Monoclinic MgMoO4 from first principles

MgMoO4 was derived from ZnMoO4 (P21/c) by replacing Zn by Mg.

HSE06: hybrid DFT, gave the structure
r2SCAN: meta-GGA DFT, relaxed for itself
r2SCAN+D3(BJ)-ATM: meta-GGA DFT, relaxed for itself
HISS: hybrid DFT, relaxed for itself

Computing times, on virtual CPUs of a shared AMD EPYC server
Method | k-points | One run
HSE06 | 4×2×2 | 90 s on 4 CPUs
r2SCAN | 4×2×2 | 66 s on 2 CPUs
r2SCAN+D3(BJ)-ATM | 4×2×2 | 69 s on 4 CPUs
HISS | 3×2×2 | 2.1 min on 2 CPUs
One run is the wall time to compute the 24-atom cell from scratch, at fixed geometry with those k-points, plus any analysis of its bands, orbitals and charges, which differs between methods. Semilocal runs correct the energies, forces and stresses of HISS for a coarse k-mesh, and a single run's time leaves them out.

HISS is a doubly range-separated hybrid on PBE, with exact exchange only at middle range.

Property | Method and value
Band gap (eV) | HSE06 gives 6.12, r2SCAN gives 4.87, r2SCAN+D3(BJ)-ATM gives 4.87, HISS gives 7.02
Formation energy (eV/atom) | HSE06 gives −2.310, r2SCAN gives −2.420, r2SCAN+D3(BJ)-ATM gives −2.401
Volume per atom (Å³) | HSE06 gives 26.49, r2SCAN gives 26.66, r2SCAN+D3(BJ)-ATM gives 26.54, HISS gives 26.27
Bulk modulus (GPa) | HISS gives 19
Harmonic-mean electron mass (m_e) | r2SCAN gives 3.400, r2SCAN+D3(BJ)-ATM gives 3.359
Shear modulus (GPa) | HISS gives 9
Debye temperature from elasticity (K) | HISS gives 241

In HSE06 the gap is direct.

At 0 K, HSE06 finds no imaginary vibration at the zone centre. The machine-learned potential PET-OMat-S relaxes the crystal into a higher symmetry, or very nearly so.

data_MgMoO4
_symmetry_space_group_name_H-M 'P21/c'
_symmetry_Int_Tables_number 14
_cell_length_a 6.034
_cell_length_b 10.281
_cell_length_c 11.884
_cell_angle_alpha 90
_cell_angle_beta 120.41
_cell_angle_gamma 90
loop_
_atom_site_label
_atom_site_fract_x
_atom_site_fract_y
_atom_site_fract_z
O1 0.4717 0.2612 0.2273
O2 0.001 0.2967 0.4934
O3 0.2056 0.0243 0.2049
O4 0.0031 0.7659 0.2736
Mg1 0.1867 0.8355 0.1925
Mo1 0.1691 0.1891 0.1633

Mg has 4 O at 1.94 to 1.95 Å; Mo has 4 O at 1.75 Å.